Relaxed structures: Sr2ZnO2Br2

In Sr2ZnO2Br2, every Sr atom was replaced by Ca or Ba. Each began in the structure of Sr2ZnO2Br2, and the atoms and the lattice relaxed within its symmetry.

Sr2ZnO2Br2 (C2/m), relaxed in rVV10 (VASP):
{"group": "C2/m", "cell": {"a": 11.627, "b": 4.03, "c": 7.902, "beta": 122.22}, "sites": [["Br", "4i", 0.0755, 0.5, 0.3586], ["O", "4i", 0.1756, 0, 0.0637], ["Sr", "4i", 0.1955, 0, 0.7651], ["Zn", "2a", 0, 0, 0]]}

Sr2ZnO2Br2 (C2/m), relaxed in OFR2 (VASP):
{"group": "C2/m", "cell": {"a": 11.429, "b": 3.982, "c": 7.783, "beta": 122.11}, "sites": [["Br", "4i", 0.0743, 0.5, 0.3565], ["O", "4i", 0.1757, 0, 0.064], ["Sr", "4i", 0.1955, 0, 0.7648], ["Zn", "2a", 0, 0, 0]]}

Sr2ZnO2Br2 (C2/m), relaxed in r2SCAN+D3(BJ)-ATM (our DFT code):
{"group": "C2/m", "cell": {"a": 11.476, "b": 3.993, "c": 7.807, "beta": 122.19}, "sites": [["Br", "4i", 0.0738, 0.5, 0.3544], ["O", "4i", 0.1747, 0, 0.0637], ["Sr", "4i", 0.1961, 0, 0.7666], ["Zn", "2a", 0, 0, 0]]}

Sr2ZnO2Br2 (C2/m), relaxed in HSE06 (our DFT code):
{"group": "C2/m", "cell": {"a": 11.53, "b": 4.024, "c": 7.896, "beta": 121.89}, "sites": [["Br", "4i", 0.0732, 0.5, 0.3548], ["O", "4i", 0.1743, 0, 0.0631], ["Sr", "4i", 0.1984, 0, 0.7715], ["Zn", "2a", 0, 0, 0]]}

Ca2ZnO2Br2 (C2/m), unstable to distortion according to a learned potential, relaxed in PBEsol (our DFT code):
{"group": "C2/m", "cell": {"a": 11.179, "b": 3.778, "c": 7.478, "beta": 122.77}, "sites": [["Br", "4i", 0.0754, 0.5, 0.3561], ["Ca", "4i", 0.1972, 0, 0.7763], ["O", "4i", 0.1817, 0, 0.0685], ["Zn", "2a", 0, 0, 0]]}

Ca2ZnO2Br2 (C2/m), unstable to distortion according to a learned potential, relaxed in OFR2 (VASP):
{"group": "C2/m", "cell": {"a": 11.198, "b": 3.775, "c": 7.47, "beta": 122.89}, "sites": [["Br", "4i", 0.0764, 0.5, 0.3585], ["Ca", "4i", 0.1961, 0, 0.7736], ["O", "4i", 0.1817, 0, 0.0685], ["Zn", "2a", 0, 0, 0]]}

Ca2ZnO2Br2 (C2/m), unstable to distortion according to a learned potential, relaxed in r2SCAN+D3(BJ)-ATM (our DFT code):
{"group": "C2/m", "cell": {"a": 11.227, "b": 3.793, "c": 7.504, "beta": 122.84}, "sites": [["Br", "4i", 0.0756, 0.5, 0.3557], ["Ca", "4i", 0.1972, 0, 0.7762], ["O", "4i", 0.181, 0, 0.0683], ["Zn", "2a", 0, 0, 0]]}

Ca2ZnO2Br2 (C2/m), unstable to distortion according to a learned potential, relaxed in HSE06 (our DFT code):
{"group": "C2/m", "cell": {"a": 11.287, "b": 3.828, "c": 7.611, "beta": 122.56}, "sites": [["Br", "4i", 0.0742, 0.5, 0.3545], ["Ca", "4i", 0.1994, 0, 0.7816], ["O", "4i", 0.1807, 0, 0.0679], ["Zn", "2a", 0, 0, 0]]}

Ba2ZnO2Br2 (C2/m), relaxed in PBEsol (our DFT code):
{"group": "C2/m", "cell": {"a": 11.717, "b": 4.193, "c": 8.055, "beta": 121.65}, "sites": [["Ba", "4i", 0.1966, 0, 0.7601], ["Br", "4i", 0.0675, 0.5, 0.3464], ["O", "4i", 0.1703, 0, 0.0611], ["Zn", "2a", 0, 0, 0]]}

Ba2ZnO2Br2 (C2/m), relaxed in rVV10 (VASP):
{"group": "C2/m", "cell": {"a": 11.934, "b": 4.248, "c": 8.197, "beta": 121.92}, "sites": [["Ba", "4i", 0.1953, 0, 0.7585], ["Br", "4i", 0.0703, 0.5, 0.3507], ["O", "4i", 0.1706, 0, 0.0611], ["Zn", "2a", 0, 0, 0]]}

Ba2ZnO2Br2 (C2/m), relaxed in OFR2 (VASP):
{"group": "C2/m", "cell": {"a": 11.725, "b": 4.193, "c": 8.061, "beta": 121.82}, "sites": [["Ba", "4i", 0.1958, 0, 0.759], ["Br", "4i", 0.0686, 0.5, 0.3477], ["O", "4i", 0.1709, 0, 0.0615], ["Zn", "2a", 0, 0, 0]]}

Ba2ZnO2Br2 (C2/m), relaxed in r2SCAN+D3(BJ)-ATM (our DFT code):
{"group": "C2/m", "cell": {"a": 11.819, "b": 4.227, "c": 8.139, "beta": 121.93}, "sites": [["Ba", "4i", 0.1964, 0, 0.7607], ["Br", "4i", 0.0685, 0.5, 0.3468], ["O", "4i", 0.169, 0, 0.0608], ["Zn", "2a", 0, 0, 0]]}

Ba2ZnO2Br2 (C2/m), held on the lattice of Sr2ZnO2Br2, relaxed in r2SCAN (our DFT code):
{"group": "C2/m", "cell": {"a": 11.494, "b": 4.016, "c": 7.863, "beta": 122.07}, "sites": [["Ba", "4i", 0.188, 0, 0.7491], ["Br", "4i", 0.0713, 0.5, 0.343], ["O", "4i", 0.1727, 0, 0.0633], ["Zn", "2a", 0, 0, 0]]}

Ba2ZnO2Br2 (C2/m), held on the lattice of Sr2ZnO2Br2, relaxed in PBEsol (our DFT code):
{"group": "C2/m", "cell": {"a": 11.409, "b": 3.974, "c": 7.757, "beta": 122.05}, "sites": [["Ba", "4i", 0.1873, 0, 0.7472], ["Br", "4i", 0.0707, 0.5, 0.3421], ["O", "4i", 0.1739, 0, 0.0639], ["Zn", "2a", 0, 0, 0]]}

Ba2ZnO2Br2 (C2/m), held on the lattice of Sr2ZnO2Br2, relaxed in OFR2 (VASP):
{"group": "C2/m", "cell": {"a": 11.429, "b": 3.983, "c": 7.783, "beta": 122.12}, "sites": [["Ba", "4i", 0.1872, 0, 0.7472], ["Br", "4i", 0.0713, 0.5, 0.3432], ["O", "4i", 0.1743, 0, 0.0639], ["Zn", "2a", 0, 0, 0]]}

Ba2ZnO2Br2 (C2/m), held on the lattice of Sr2ZnO2Br2, relaxed in r2SCAN+D3(BJ)-ATM (our DFT code):
{"group": "C2/m", "cell": {"a": 11.477, "b": 3.994, "c": 7.807, "beta": 122.2}, "sites": [["Ba", "4i", 0.187, 0, 0.7474], ["Br", "4i", 0.0712, 0.5, 0.3414], ["O", "4i", 0.173, 0, 0.0638], ["Zn", "2a", 0, 0, 0]]}

Ba2ZnO2Br2 (C2/m), held on the lattice of Sr2ZnO2Br2, relaxed in HSE06 (our DFT code):
{"group": "C2/m", "cell": {"a": 11.53, "b": 4.025, "c": 7.897, "beta": 121.89}, "sites": [["Ba", "4i", 0.1896, 0, 0.752], ["Br", "4i", 0.0716, 0.5, 0.3457], ["O", "4i", 0.1725, 0, 0.0629], ["Zn", "2a", 0, 0, 0]]}
